Relaxed structures: CaCdCl4

A uniaxial stress strained a sheet of CaCdCl4 in its plane, at right angles to a shortest lattice vector. Positive strain is tensile. The atoms and the rest of the lattice relaxed, so that the only stress is the imposed one.

A sheet of CaCdCl4, relaxed in PBE (GPAW):
6
Lattice="6.9063 0 0 0 4.0088 0 0 0 15.8807" pbc="T T F"
Cl 2.247 0 6.498
Cl 5.827 2.004 6.509
Cd 0 0 7.94
Ca 3.453 2.004 7.94
Cl 4.659 0 9.383
Cl 1.079 2.004 9.372

A sheet of CaCdCl4, -3% uniaxial strain in its plane, at right angles to a shortest lattice vector, relaxed in PBE (GPAW):
6
Lattice="6.6991 0 0 0 4.0442 0 0 0 15.8807" pbc="T T F"
Cl 2.197 0 6.477
Cl 5.668 2.022 6.484
Cd 0 0 7.94
Ca 3.35 2.022 7.94
Cl 4.502 0 9.403
Cl 1.031 2.022 9.397

A sheet of CaCdCl4, -1.5% uniaxial strain in its plane, at right angles to a shortest lattice vector, relaxed in PBE (GPAW):
6
Lattice="6.8027 0 0 0 4.0258 0 0 0 15.8807" pbc="T T F"
Cl 2.221 0 6.487
Cl 5.747 2.013 6.496
Cd 0 0 7.94
Ca 3.401 2.013 7.94
Cl 4.582 0 9.393
Cl 1.056 2.013 9.384

A sheet of CaCdCl4, +1.5% uniaxial strain in its plane, at right angles to a shortest lattice vector, relaxed in PBE (GPAW):
6
Lattice="7.0099 0 0 0 3.9931 0 0 0 15.8807" pbc="T T F"
Cl 2.275 0 6.508
Cl 5.909 1.997 6.522
Cd 0 0 7.94
Ca 3.505 1.997 7.94
Cl 4.735 0 9.372
Cl 1.101 1.997 9.359

A sheet of CaCdCl4, +3% uniaxial strain in its plane, at right angles to a shortest lattice vector, relaxed in PBE (GPAW):
6
Lattice="7.1135 0 0 0 3.9785 0 0 0 15.8807" pbc="T T F"
Cl 2.305 0 6.519
Cl 5.993 1.989 6.534
Cd 0 0 7.94
Ca 3.557 1.989 7.94
Cl 1.121 1.989 9.346
Cl 4.809 0 9.362

A sheet of CaCdCl4, +3% uniaxial strain in its plane, at right angles to a shortest lattice vector, other dimensions held, relaxed in PBE (GPAW):
6
Lattice="7.1135 0 0 0 4.0089 0 0 0 15.8807" pbc="T T F"
Cl 2.306 0 6.528
Cl 5.995 2.004 6.541
Cd 0 0 7.94
Ca 3.557 2.004 7.94
Cl 1.118 2.004 9.34
Cl 4.808 0 9.352
